Relaxed structures: Ni3IrSi4

One point defect at a time was put into Ni3IrSi4: Si-on-Ni antisite (site 1 of 3); Ir-on-Ni antisite (site 2 of 3); Ir-on-Ni antisite (site 3 of 3). The perfect cell has 32 atoms. Its lattice was held, and the atoms relaxed.

Ni3IrSi4 (Pm), relaxed in PBEsol:
{"group": "Pm", "cell": {"a": 5.179, "b": 3.36, "c": 5.738, "beta": 90.03}, "sites": [["Ir", "1a", 0.5059, 0, 0.6886], ["Ni", "1a", 0.007, 0, 0.8118], ["Ni", "1b", 0.4949, 0.5, 0.3041], ["Ni", "1b", 0.9902, 0.5, 0.193], ["Si", "1a", 0.1777, 0, 0.4077], ["Si", "1a", 0.6827, 0, 0.0864], ["Si", "1b", 0.3157, 0.5, 0.9309], ["Si", "1b", 0.826, 0.5, 0.5774]]}

A neutral Si-on-Ni antisite (site 1 of 3) in Ni3IrSi4 (Pm), 32-atom cell, relaxed in PBEsol:
32
Lattice="-5.1776 0 -5.7371 5.1806 0 -5.7397 -5.1791 -6.7194 0.0013" pbc="T T T"
Si -1.634 -2.43 -11.039
Ni -0.038 -0.868 -10.409
Si -2.524 -4.2 -9.684
Si -4.362 -5.98 -9.087
Si -6.02 -4.2 -8.174
Si -0.979 -0.877 -8.172
Si -0.669 -4.2 -8.024
Ir -2.561 -5.699 -7.575
Ir -2.561 -2.701 -7.575
Ir -7.728 -5.808 -7.536
Ni -5.129 -5.918 -6.828
Ni -5.129 -2.482 -6.828
Ni 0.041 -2.431 -6.782
Si 1.534 -4.2 -6.175
Si -3.49 -0.882 -6.208
Si 1.689 -0.798 -6.21
Si -3.61 -4.2 -6.041
Si -6.815 -5.969 -5.299
Si -1.632 -5.868 -5.22
Si -1.632 -2.532 -5.22
Ni -0.039 -0.812 -4.671
Ni -5.282 -4.2 -4.562
Ni -0.016 -4.2 -4.585
Ni -2.609 -4.2 -3.982
Ni -2.638 -0.841 -3.996
Ni 2.541 -0.839 -3.997
Si -4.244 -5.896 -3.422
Si -4.244 -2.504 -3.422
Si 0.815 -2.419 -3.35
Si -0.981 -0.803 -2.434
Ir -2.55 -2.591 -1.799
Ni -5.139 -5.969 -1.043

A neutral Ir-on-Ni antisite (site 2 of 3) in Ni3IrSi4 (Pm), 32-atom cell, relaxed in PBEsol:
32
Lattice="-5.1776 0 -5.7371 5.1806 0 -5.7397 -5.1791 -6.7194 0.0013" pbc="T T T"
Si -1.643 -2.526 -10.983
Ni -0.044 -0.855 -10.374
Ni -2.636 -4.191 -9.729
Si -4.254 -5.879 -9.141
Si -6.083 -4.163 -8.184
Si -0.895 -4.196 -8.177
Si -0.904 -0.877 -8.186
Ir -7.801 -5.879 -7.521
Ir -2.494 -5.879 -7.536
Ir -2.555 -2.528 -7.525
Ir -5.149 -5.879 -6.816
Ni -5.137 -2.497 -6.809
Ni 0.042 -2.543 -6.81
Si -3.509 -4.195 -6.112
Si -3.55 -0.844 -6.143
Si 1.67 -0.845 -6.113
Si -6.875 -5.879 -5.209
Si -1.62 -5.879 -5.233
Si -1.645 -2.513 -5.245
Ni -5.23 -4.171 -4.617
Ni -0.045 -4.185 -4.636
Ni -0.051 -0.868 -4.618
Ni -2.599 -4.194 -3.992
Ni -2.638 -0.849 -3.991
Ni 2.58 -0.846 -3.993
Si -4.263 -5.879 -3.426
Si -4.261 -2.523 -3.384
Si 0.918 -2.516 -3.386
Si -0.896 -0.844 -2.439
Ir -2.557 -2.511 -1.786
Ni -5.144 -5.879 -1.089
Si -3.552 -4.195 -0.405

A neutral Ir-on-Ni antisite (site 3 of 3) in Ni3IrSi4 (Pm), 32-atom cell, relaxed in PBEsol:
32
Lattice="-5.1776 0 -5.7371 5.1806 0 -5.7397 -5.1791 -6.7194 0.0013" pbc="T T T"
Si -1.67 -2.502 -10.995
Ni -0.069 -0.811 -10.374
Ni -2.651 -4.2 -9.725
Si -4.252 -5.871 -9.13
Si -0.843 -0.831 -8.186
Si -6.135 -4.2 -8.141
Si -0.961 -4.2 -8.101
Ir -7.737 -5.975 -7.521
Ir -2.544 -5.984 -7.523
Ir -2.544 -2.415 -7.523
Ni -5.141 -5.874 -6.848
Ni -5.141 -2.526 -6.848
Ni 0.038 -2.526 -6.806
Si -3.468 -4.2 -6.234
Si -3.581 -0.846 -6.081
Si 1.598 -0.834 -6.082
Si -6.851 -5.897 -5.255
Si -1.638 -5.882 -5.233
Si -1.638 -2.517 -5.233
Ir -5.201 -4.2 -4.632
Ni -0.036 -4.2 -4.639
Ni -0.071 -0.869 -4.636
Ni -2.581 -4.2 -3.994
Ni -2.611 -0.837 -3.989
Ni 2.568 -0.843 -3.99
Si -4.254 -5.939 -3.368
Si -4.254 -2.46 -3.368
Si 0.926 -2.528 -3.393
Si -0.844 -0.849 -2.447
Ir -2.559 -2.424 -1.784
Ni -5.142 -5.873 -1.066
Si -3.531 -4.2 -0.464
